Relaxed structures: LiAlO2

In strained LiAlO2, one O atom in 14 was replaced by N, F or P. All runs used one cell of 28 atoms, in which the atoms and the lattice normal to the strained plane relaxed.

LiAlO2 (R-3m), under -0.75% of biaxial strain in the (0001) plane ({111} on the underlying cubic axes), relaxed in PBEsol (VASP):
{"group": "R-3m", "cell": {"a": 2.782, "c": 14.214}, "sites": [["Al", "3b", 0, 0, 0.5], ["Li", "3a", 0, 0, 0], ["O", "6c", 0, 0, 0.239]]}

N substituting for O in LiAlO2 (R-3m), under -0.75% of biaxial strain in the (0001) plane ({111} on the underlying cubic axes), 1 in 14, spin-polarized, relaxed in PBEsol (VASP):
{"group": "R3", "cell": {"a": 7.361, "c": 14.17}, "sites": [["Al", "3a", 0, 0, 0.501], ["Al", "9b", 0.0463, 0.2372, 0.1666], ["Al", "9b", 0.1394, 0.7156, 0.4981], ["Li", "3a", 0, 0, 0.999], ["Li", "9b", 0.0503, 0.246, 0.6676], ["Li", "9b", 0.1424, 0.7117, 0.0003], ["N", "3a", 0, 0, 0.7618], ["O", "3a", 0, 0, 0.2398], ["O", "9b", 0.0439, 0.2339, 0.4277], ["O", "9b", 0.048, 0.2379, 0.9052], ["O", "9b", 0.1432, 0.7148, 0.2398], ["O", "9b", 0.1436, 0.7108, 0.7608]]}

F substituting for O in LiAlO2 (R-3m), under -0.75% of biaxial strain in the (0001) plane ({111} on the underlying cubic axes), 1 in 14, relaxed in PBEsol (VASP):
{"group": "R3", "cell": {"a": 7.361, "c": 14.596}, "sites": [["Al", "3a", 0, 0, 0.5022], ["Al", "9b", 0.0479, 0.2375, 0.1674], ["Al", "9b", 0.141, 0.7139, 0.505], ["F", "3a", 0, 0, 0.7147], ["Li", "3a", 0, 0, 0.0026], ["Li", "9b", 0.0464, 0.2487, 0.6649], ["Li", "9b", 0.1376, 0.7061, 0.0026], ["O", "3a", 0, 0, 0.2388], ["O", "9b", 0.0488, 0.2422, 0.9085], ["O", "9b", 0.0494, 0.2402, 0.4309], ["O", "9b", 0.1416, 0.7159, 0.2377], ["O", "9b", 0.1436, 0.7172, 0.7635]]}

P substituting for O in LiAlO2 (R-3m), under -0.75% of biaxial strain in the (0001) plane ({111} on the underlying cubic axes), 1 in 14, spin-polarized, relaxed in PBEsol (VASP):
{"group": "R3", "cell": {"a": 7.361, "c": 14.906}, "sites": [["Al", "3a", 0, 0, 0.5047], ["Al", "9b", 0.0456, 0.2354, 0.1669], ["Al", "9b", 0.1371, 0.7152, 0.504], ["Li", "3a", 0, 0, 0.0031], ["Li", "9b", 0.0442, 0.4278, 0.33], ["Li", "9b", 0.1258, 0.69, 0.0042], ["O", "3a", 0, 0, 0.2385], ["O", "9b", 0.0417, 0.2318, 0.4322], ["O", "9b", 0.0506, 0.2391, 0.9051], ["O", "9b", 0.1408, 0.7187, 0.2355], ["O", "9b", 0.1478, 0.7121, 0.7631], ["P", "3a", 0, 0, 0.7302]]}
